Relaxed structures: NaNiO2

Films of NaNiO2 with (100) faces were cut to different thicknesses. Each has the bulk's composition, and bare surfaces. Indices refer to the conventional cell of the ordered crystal (Pmmn). The in-plane lattice was held at the bulk's, and all atoms relaxed.

The (100) surface of NaNiO2 (Pmmn), 4.2 Å film, spin-polarized, relaxed in r2SCAN:
12
Lattice="4.4777 0 0 0 6.2361 0 0 0 15.7885" pbc="T T F"
Na 0 5.465 6.345
O 2.239 5.089 6.534
Ni 0 2.385 6.621
O 2.239 2.602 6.557
Na 2.239 0.741 7.894
O 0 0.952 7.894
O 0 3.797 7.894
Ni 2.239 3.937 7.894
Ni 0 2.385 9.167
O 2.239 2.602 9.231
O 2.239 5.089 9.254
Na 0 5.465 9.443

The (100) surface of NaNiO2 (Pmmn), 4.2 Å film, spin-polarized, relaxed in PBEsol (doubtful):
12
Lattice="4.5222 0 0 0 6.227 0 0 0 15.7885" pbc="T T F"
Na 0 5.425 6.222
O 2.261 5.109 6.55
O 2.261 2.598 6.613
Ni 0 2.378 6.726
Na 2.261 0.703 7.894
O 0 0.993 7.894
O 0 3.784 7.894
Ni 2.261 3.951 7.894
Ni 0 2.378 9.063
O 2.261 2.598 9.175
O 2.261 5.109 9.239
Na 0 5.425 9.566

The (100) surface of NaNiO2 (Pmmn), 4.2 Å film, spin-polarized, relaxed in r2SCAN+rVV10:
12
Lattice="4.4516 0 0 0 6.2087 0 0 0 15.7885" pbc="T T F"
Na 0 5.445 6.339
O 2.226 5.068 6.531
Ni 0 2.375 6.619
O 2.226 2.586 6.556
Na 2.226 0.734 7.894
O 0 0.945 7.894
O 0 3.784 7.894
Ni 2.226 3.921 7.894
Ni 0 2.375 9.169
O 2.226 2.586 9.233
O 2.226 5.068 9.258
Na 0 5.445 9.45

The (100) surface of NaNiO2 (Pmmn), 5.6 Å film, spin-polarized, relaxed in r2SCAN:
16
Lattice="4.4777 0 0 0 6.2361 0 0 0 17.1827" pbc="T T F"
Na 0 5.435 6.383
O 2.239 2.669 6.453
O 2.239 5.054 6.55
Ni 0 2.433 6.579
Na 2.239 0.759 7.791
O 0 1.026 7.842
Ni 2.239 3.91 7.912
O 0 3.708 7.973
O 2.239 2.528 9.209
Ni 0 2.326 9.27
O 2.239 5.21 9.341
Na 0 5.477 9.392
O 0 1.182 10.633
Ni 2.239 3.803 10.603
O 0 3.567 10.73
Na 2.239 0.801 10.8

The (100) surface of NaNiO2 (Pmmn), 5.6 Å film, spin-polarized, relaxed in PBEsol:
16
Lattice="4.5222 0 0 0 6.227 0 0 0 17.1827" pbc="T T F"
Na 0 5.398 6.318
O 2.261 2.606 6.486
O 2.261 5.134 6.588
Ni 0 2.365 6.66
Na 2.261 0.754 7.814
Ni 2.261 3.88 7.816
O 0 1.068 7.933
O 0 3.675 7.98
O 2.261 2.552 9.202
O 2.261 5.159 9.25
Ni 0 2.347 9.367
Na 0 5.473 9.369
Ni 2.261 3.862 10.523
O 0 1.093 10.594
O 0 3.621 10.697
Na 2.261 0.829 10.865

The (100) surface of NaNiO2 (Pmmn), 5.6 Å film, spin-polarized, relaxed in r2SCAN+rVV10:
16
Lattice="4.4516 0 0 0 6.2087 0 0 0 17.1827" pbc="T T F"
Na 0 5.417 6.375
O 2.226 2.654 6.454
O 2.226 5.032 6.547
Ni 0 2.423 6.578
Na 2.226 0.75 7.795
O 0 1.019 7.844
Ni 2.226 3.892 7.914
O 0 3.696 7.973
O 2.226 2.512 9.209
Ni 0 2.316 9.268
O 2.226 5.189 9.339
Na 0 5.459 9.387
O 0 1.177 10.636
Ni 2.226 3.786 10.605
O 0 3.555 10.728
Na 2.226 0.791 10.808

The (100) surface of NaNiO2 (Pmmn), 7.0 Å film, spin-polarized, relaxed in r2SCAN:
20
Lattice="4.4777 0 0 0 6.2361 0 0 0 18.5769" pbc="T T F"
Na 0 5.467 6.384
O 2.239 2.55 6.529
Ni 0 2.357 6.591
O 2.239 5.175 6.635
Ni 2.239 3.89 7.81
Na 2.239 0.773 7.89
O 0 1.046 7.937
O 0 3.686 7.919
Ni 0 2.365 9.288
O 2.239 2.645 9.288
O 2.239 5.078 9.288
Na 0 5.476 9.288
O 0 1.046 10.64
Na 2.239 0.773 10.687
O 0 3.686 10.658
Ni 2.239 3.89 10.767
O 2.239 5.175 11.942
Ni 0 2.357 11.986
O 2.239 2.55 12.048
Na 0 5.467 12.193

The (100) surface of NaNiO2 (Pmmn), 7.0 Å film, spin-polarized, relaxed in PBEsol (doubtful):
20
Lattice="4.5222 0 0 0 6.227 0 0 0 18.5769" pbc="T T F"
Na 0 5.39 6.287
O 2.261 2.595 6.516
Ni 0 2.358 6.627
O 2.261 5.154 6.632
Ni 2.261 3.876 7.843
Na 2.261 0.768 7.85
O 0 3.678 7.944
O 0 1.079 7.951
Ni 0 2.37 9.288
O 2.261 2.639 9.288
O 2.261 5.073 9.288
Na 0 5.482 9.288
O 0 1.079 10.626
O 0 3.678 10.633
Na 2.261 0.768 10.727
Ni 2.261 3.876 10.734
O 2.261 5.154 11.945
Ni 0 2.358 11.95
O 2.261 2.595 12.061
Na 0 5.39 12.29

The (100) surface of NaNiO2 (Pmmn), 7.0 Å film, spin-polarized, relaxed in r2SCAN+rVV10:
20
Lattice="4.4516 0 0 0 6.2087 0 0 0 18.5769" pbc="T T F"
Na 0 5.446 6.376
O 2.226 2.535 6.527
Ni 0 2.347 6.589
O 2.226 5.153 6.631
Ni 2.226 3.875 7.814
Na 2.226 0.765 7.893
O 0 1.039 7.938
O 0 3.673 7.922
Ni 0 2.355 9.288
O 2.226 2.626 9.288
O 2.226 5.063 9.288
Na 0 5.455 9.288
O 0 1.039 10.639
Na 2.226 0.765 10.684
O 0 3.673 10.655
Ni 2.226 3.875 10.763
O 2.226 5.153 11.946
Ni 0 2.347 11.988
O 2.226 2.535 12.05
Na 0 5.446 12.201

The (100) surface of NaNiO2 (Pmmn), 8.4 Å film, spin-polarized, relaxed in r2SCAN:
24
Lattice="4.4777 0 0 0 6.2361 0 0 0 19.9711" pbc="T T F"
Na 0 5.469 6.379
O 2.239 2.559 6.521
Ni 0 2.36 6.606
O 2.239 5.183 6.61
Ni 2.239 3.901 7.787
Na 2.239 0.774 7.859
O 0 1.041 7.949
O 0 3.699 7.926
Ni 0 2.371 9.3
O 2.239 2.639 9.256
O 2.239 5.093 9.287
Na 0 5.477 9.314
Na 2.239 0.759 10.657
O 0 1.144 10.685
O 0 3.597 10.715
Ni 2.239 3.865 10.671
O 2.239 2.537 12.046
O 2.239 5.195 12.023
Na 0 5.462 12.112
Ni 0 2.336 12.184
O 0 1.053 13.361
Ni 2.239 3.876 13.365
O 0 3.677 13.451
Na 2.239 0.767 13.592

The (100) surface of NaNiO2 (Pmmn), 8.4 Å film, spin-polarized, relaxed in PBEsol (doubtful):
24
Lattice="4.5222 0 0 0 6.227 0 0 0 19.9711" pbc="T T F"
Na 0 5.381 6.281
O 2.261 2.598 6.505
Ni 0 2.356 6.649
O 2.261 5.153 6.617
Na 2.261 0.766 7.814
Ni 2.261 3.874 7.819
O 0 1.073 7.973
O 0 3.684 7.957
Ni 0 2.372 9.315
O 2.261 2.632 9.26
O 2.261 5.075 9.291
Na 0 5.474 9.306
Na 2.261 0.753 10.665
O 0 1.152 10.68
O 0 3.595 10.711
Ni 2.261 3.855 10.656
O 2.261 2.544 12.014
O 2.261 5.154 11.998
Ni 0 2.353 12.153
Na 0 5.461 12.157
Ni 2.261 3.871 13.322
O 0 1.074 13.354
O 0 3.629 13.466
Na 2.261 0.846 13.69

The (100) surface of NaNiO2 (Pmmn), 8.4 Å film, spin-polarized, relaxed in r2SCAN+rVV10:
24
Lattice="4.4516 0 0 0 6.2087 0 0 0 19.9711" pbc="T T F"
Na 0 5.447 6.372
O 2.226 2.543 6.521
Ni 0 2.347 6.604
O 2.226 5.161 6.609
Ni 2.226 3.884 7.791
Na 2.226 0.763 7.868
O 0 3.684 7.928
O 0 1.034 7.953
Ni 0 2.36 9.299
O 2.226 2.62 9.257
O 2.226 5.075 9.288
Na 0 5.455 9.315
Na 2.226 0.754 10.657
O 0 1.134 10.683
O 0 3.589 10.714
Ni 2.226 3.848 10.672
O 2.226 2.524 12.044
O 2.226 5.175 12.018
Na 0 5.446 12.103
Ni 0 2.325 12.18
O 0 1.047 13.362
O 0 3.666 13.45
Ni 2.226 3.862 13.367
Na 2.226 0.762 13.599
